Orthorhombic TaNbN2 from first principles

The starting structure is that of NbN (P6_3mc), with 1/2 of the Nb replaced by Ta in one ordered arrangement.

Method
Our DFT code relaxed the cell in PBEsol, with our DFT code's soft PAW datasets, plane waves to 420 eV, Gaussian smearing of 0.1 eV. A copy was also relaxed with the machine-learned potential PET-OMat-S.

Computing times, on virtual CPUs of a shared Intel Xeon (Granite Rapids) server
Method | k-points | One run
PBEsol (our DFT code) | 11×6×6 | 84 s on 1 CPU
r2SCAN (VASP) | 11×6×6 | not given
PET-OMat-S | n/a | under 1 s on 1 CPU
One run is the wall time to compute the 8-atom cell from scratch, at fixed geometry with those k-points, plus any analysis of its bands, orbitals and charges, which differs between methods.

The density of states is a broadened average over interpolated bands, and can be 20% or more from the value at the Fermi level itself.

Structure
The crystal is orthorhombic, Pmn21 (No. 31), with a = 3.178 Å, b = 5.585 Å, c = 5.695 Å. Its sites are N 2a (0, 0.143, 0.815), 2a (0, 0.401, 0.419); Nb 2a (0, 0.417, 0.074); Ta 2a (0, 0.029, 0.462).

Properties
Property | Method and value
Formation energy (eV/atom) | PBEsol gives −0.872, PET-OMat-S gives −0.796
Volume per atom (Å³) | PBEsol gives 12.64, PET-OMat-S gives 13.20
Density of states at E_F (states/eV per atom) | PBEsol gives 0.39
Highest phonon at Γ (cm⁻¹) | PBEsol gives 656, PET-OMat-S gives 633

It has no band gap in PBEsol, and the states at the Fermi level are mainly Nb d and Ta d. Local-orbital PBEsol in the program SIESTA disagrees on the formation energy, giving −1.097 eV/atom.

Stability
At 0 K, PBEsol finds it unstable against strain.